Crystal record: Zr3Ru3V2Si (P-6)

Zr3Ru3V2Si was built from ZrRuSi (P-62m) by replacing 66.7% of the Si by V in an ordered pattern.

Method
The DFT code relaxed the cell in PBE, with the DFT code's soft PAW datasets, plane waves to 420 eV, Gaussian smearing of 0.1 eV. A copy was also relaxed with the machine-learned potential PET-MAD-S 1.6 and r2SCAN.

Computing times, on virtual CPUs of a shared Intel Xeon (Granite Rapids) server
Method | k-points | One run
PBE | 6×6×9 | 2 min on 1 CPU
r2SCAN | 6×6×9 | 2.1 min on 1 CPU
PET-MAD-S 1.6 | n/a | under 1 s on 1 CPU
One run is the wall time to compute the 9-atom cell from scratch, at fixed geometry with those k-points, plus any analysis of its bands, orbitals and charges, which differs between methods.

The density of states is a broadened average over interpolated bands, and can be 20% or more from the value at the Fermi level itself.

Structure
The crystal is hexagonal (P-6). Its primitive cell in JSON:
{"lattice_angstrom": [[3.2831, -5.6865, 0.0], [3.2831, 5.6865, 0.0], [0.0, 0.0, 4.0046]], "species": ["V", "V", "Si", "Zr", "Zr", "Zr", "Ru", "Ru", "Ru"], "fractional": [[0.0, 0.0, 0.5], [0.3333, 0.6667, 0.0], [0.6667, 0.3333, 0.0], [0.4401, 0.4346, 0.5], [0.5654, 0.0055, 0.5], [0.9945, 0.5599, 0.5], [0.9998, 0.2507, 0.0], [0.2509, 0.0002, 0.0], [0.7493, 0.7491, 0.0]]}

Properties
Method | Formation energy (eV/atom) | Volume per atom (Å³) | Bulk modulus (GPa) | Density of states within 0.4 eV of E_F (states/eV per atom)
PBE | −0.400 | 16.61 | n/a | 0.94
PET-MAD-S 1.6 | −0.435 | 16.52 | 169 | n/a
r2SCAN | −0.431 | 16.44 | n/a | 0.84

It has no band gap in PBE, and the states at the Fermi level are mainly V d, Zr d and Ru d.

Stability
At 0 K, PET-MAD-S 1.6 finds a vibration that is very soft or unstable.